Relaxed structures: PbTe

A uniaxial stress strained PbTe along [110]. Positive strain is tensile. The atoms and the rest of the lattice relaxed, so that the only stress is the imposed one.

PbTe (Fm-3m), relaxed in N12 (VASP):
{"group": "Fm-3m", "cell": {"a": 6.488}, "sites": [["Pb", "4a", 0, 0, 0], ["Te", "4b", 0, 0, 0.5]]}

PbTe (Fm-3m), +0.75% uniaxial strain along [110], relaxed in r2SCAN (our DFT code):
{"group": "Immm", "cell": {"a": 4.601, "b": 4.655, "c": 6.534}, "sites": [["Pb", "2a", 0, 0, 0], ["Te", "2c", 0, 0, 0.5]]}

PbTe (Fm-3m), +0.75% uniaxial strain along [110], relaxed in PBEsol (our DFT code):
{"group": "Immm", "cell": {"a": 4.535, "b": 4.59, "c": 6.442}, "sites": [["Pb", "2a", 0, 0, 0], ["Te", "2c", 0, 0, 0.5]]}

PbTe (Fm-3m), +0.75% uniaxial strain along [110], relaxed in N12 (VASP):
{"group": "Immm", "cell": {"a": 4.567, "b": 4.622, "c": 6.487}, "sites": [["Pb", "2a", 0, 0, 0], ["Te", "2c", 0, 0, 0.5]]}

PbTe (Fm-3m), +0.75% uniaxial strain along [110], relaxed in r2SCAN+SOC (our DFT code):
{"group": "Immm", "cell": {"a": 4.594, "b": 4.649, "c": 6.525}, "sites": [["Pb", "2a", 0, 0, 0], ["Te", "2c", 0, 0, 0.5]]}

PbTe (Fm-3m), +0.75% uniaxial strain along [110], relaxed in WC (SIESTA):
{"group": "Immm", "cell": {"a": 4.553, "b": 4.61, "c": 6.47}, "sites": [["Pb", "2a", 0, 0, 0], ["Te", "2c", 0, 0, 0.5]]}

PbTe (Fm-3m), +1.5% uniaxial strain along [110], relaxed in r2SCAN (our DFT code):
{"group": "Immm", "cell": {"a": 4.581, "b": 4.69, "c": 6.532}, "sites": [["Pb", "2a", 0, 0, 0], ["Te", "2c", 0, 0, 0.5]]}

PbTe (Fm-3m), +1.5% uniaxial strain along [110], relaxed in PBEsol (our DFT code):
{"group": "Immm", "cell": {"a": 4.514, "b": 4.624, "c": 6.441}, "sites": [["Pb", "2a", 0, 0, 0], ["Te", "2c", 0, 0, 0.5]]}

PbTe (Fm-3m), +1.5% uniaxial strain along [110], relaxed in N12 (VASP):
{"group": "Immm", "cell": {"a": 4.547, "b": 4.657, "c": 6.486}, "sites": [["Pb", "2a", 0, 0, 0], ["Te", "2c", 0, 0, 0.5]]}

PbTe (Fm-3m), +1.5% uniaxial strain along [110], relaxed in r2SCAN+SOC (our DFT code):
{"group": "Immm", "cell": {"a": 4.572, "b": 4.684, "c": 6.523}, "sites": [["Pb", "2a", 0, 0, 0], ["Te", "2c", 0, 0, 0.5]]}

PbTe (Fm-3m), +1.5% uniaxial strain along [110], relaxed in WC (SIESTA):
{"group": "Immm", "cell": {"a": 4.533, "b": 4.644, "c": 6.47}, "sites": [["Pb", "2a", 0, 0, 0], ["Te", "2c", 0, 0, 0.5]]}

PbTe (Fm-3m), +2.25% uniaxial strain along [110], relaxed in r2SCAN (our DFT code):
{"group": "Immm", "cell": {"a": 4.561, "b": 4.725, "c": 6.531}, "sites": [["Pb", "2a", 0, 0, 0], ["Te", "2c", 0, 0, 0.5]]}

PbTe (Fm-3m), +2.25% uniaxial strain along [110], relaxed in PBEsol (our DFT code):
{"group": "Immm", "cell": {"a": 4.493, "b": 4.658, "c": 6.44}, "sites": [["Pb", "2a", 0, 0, 0], ["Te", "2c", 0, 0, 0.5]]}

PbTe (Fm-3m), +2.25% uniaxial strain along [110], relaxed in LDA (VASP):
{"group": "Immm", "cell": {"a": 4.459, "b": 4.624, "c": 6.393}, "sites": [["Pb", "2a", 0, 0, 0], ["Te", "2c", 0, 0, 0.5]]}

PbTe (Fm-3m), +2.25% uniaxial strain along [110], relaxed in N12 (VASP):
{"group": "Immm", "cell": {"a": 4.528, "b": 4.691, "c": 6.484}, "sites": [["Pb", "2a", 0, 0, 0], ["Te", "2c", 0, 0, 0.5]]}

PbTe (Fm-3m), +2.25% uniaxial strain along [110], relaxed in r2SCAN+SOC (our DFT code):
{"group": "Immm", "cell": {"a": 4.551, "b": 4.718, "c": 6.52}, "sites": [["Pb", "2a", 0, 0, 0], ["Te", "2c", 0, 0, 0.5]]}

PbTe (Fm-3m), +2.25% uniaxial strain along [110], relaxed in WC (SIESTA):
{"group": "Immm", "cell": {"a": 4.512, "b": 4.679, "c": 6.469}, "sites": [["Pb", "2a", 0, 0, 0], ["Te", "2c", 0, 0, 0.5]]}

PbTe (Fm-3m), +2.25% uniaxial strain along [110], other dimensions held, relaxed in r2SCAN (our DFT code):
{"group": "Immm", "cell": {"a": 4.621, "b": 4.725, "c": 6.535}, "sites": [["Pb", "2a", 0, 0, 0], ["Te", "2c", 0, 0, 0.5]]}

PbTe (Fm-3m), +2.25% uniaxial strain along [110], other dimensions held, relaxed in PBEsol (our DFT code):
{"group": "Immm", "cell": {"a": 4.556, "b": 4.658, "c": 6.443}, "sites": [["Pb", "2a", 0, 0, 0], ["Te", "2c", 0, 0, 0.5]]}

PbTe (Fm-3m), +2.25% uniaxial strain along [110], other dimensions held, relaxed in N12 (VASP):
{"group": "Immm", "cell": {"a": 4.588, "b": 4.691, "c": 6.488}, "sites": [["Pb", "2a", 0, 0, 0], ["Te", "2c", 0, 0, 0.5]]}

PbTe (Fm-3m), +2.25% uniaxial strain along [110], other dimensions held, relaxed in r2SCAN+SOC (our DFT code):
{"group": "Immm", "cell": {"a": 4.615, "b": 4.718, "c": 6.526}, "sites": [["Pb", "2a", 0, 0, 0], ["Te", "2c", 0, 0, 0.5]]}

PbTe (Fm-3m), +2.25% uniaxial strain along [110], other dimensions held, relaxed in WC (SIESTA):
{"group": "Immm", "cell": {"a": 4.576, "b": 4.679, "c": 6.471}, "sites": [["Pb", "2a", 0, 0, 0], ["Te", "2c", 0, 0, 0.5]]}
